Computed properties of BaSrNi2O4 (C2/m)

This crystal was built from BaNiO2 (Cmcm) by making a 2 + 2 superlattice of Ba and Sr (001) planes.

The geometry is from HSE06 (our DFT code, 420 eV cutoff) under symmetry constraints. Single-point runs followed with AM05+U (VASP; U = 5.3 eV on Ni d). Values from r2SCAN (our DFT code) follow a separate relaxation.

Computing times, on virtual CPUs of a shared AMD EPYC server
Method | k-points | One run
HSE06 (our DFT code) | 5×5×3 | 64 s on 4 CPUs
HSE06 (VASP) | 3×3×2 | not given
r2SCAN (our DFT code) | 5×5×3 | 85 s on 1 CPU
AM05+U (VASP) | 5×5×3 | not given
TPSS (VASP) | 5×5×3 | not given
rMGGAC (VASP) | 5×5×3 | not given
SCAN0 (VASP) | 3×3×2 | not given
One run is the wall time to compute the 16-atom cell from scratch, at fixed geometry with those k-points, plus any analysis of its bands, orbitals and charges, which differs between methods. Semilocal runs correct the energies, forces and stresses of HSE06 (VASP) for a coarse k-mesh, and a single run's time leaves them out.

A machine-learned potential finds that this structure, once disturbed, distorts and gains at least 18 meV per atom. The properties listed below are for a state with no moment on Ni. A review of the runs doubts the band gap from rMGGAC (VASP), as the run may have ended in a false, metastable or unconverged electronic or spin state.

data_BaSrNi2O4
_symmetry_space_group_name_H-M 'C2/m'
_symmetry_Int_Tables_number 12
_cell_length_a 8.856
_cell_length_b 5.665
_cell_length_c 9.514
_cell_angle_alpha 90
_cell_angle_beta 90.27
_cell_angle_gamma 90
loop_
_atom_site_label
_atom_site_fract_x
_atom_site_fract_y
_atom_site_fract_z
O1 0.0893 0.2232 0.3816
O2 0.4259 0.2812 0.1301
Ni1 0.0092 0 0.2533
Ni2 0 0 0
Ni3 0 0 0.5
Sr1 0.3496 0 0.3861
Ba1 0.6577 0 0.1313

Property | Method and value
Band gap (eV) | HSE06 gives 3.06, r2SCAN gives 0.81, AM05+U gives 2.04
Formation energy (eV/atom) | HSE06 gives −2.028, r2SCAN gives −2.056
Volume per atom (Å³) | HSE06 gives 14.92, r2SCAN gives 14.81
Harmonic-mean hole mass (m_e) | AM05+U gives 1.64

In HSE06 the gap is nearly direct in this ordered cell; the valence edge is mainly Ni d; the conduction edge is mainly Ni d, Sr d, Ba d and Ni p. SCAN0 typically makes a semiconductor's gap 0.7 eV too wide. The hybrid SCAN0 in the program VASP disagrees on the band gap, giving 4.25 eV. The force field rigid-ion Morse disagrees on the volume per atom, giving 16.28 Å³.

At 0 K, PBEsol in our DFT code finds it unstable, with imaginary vibration at the zone centre (down to 37i cm⁻¹).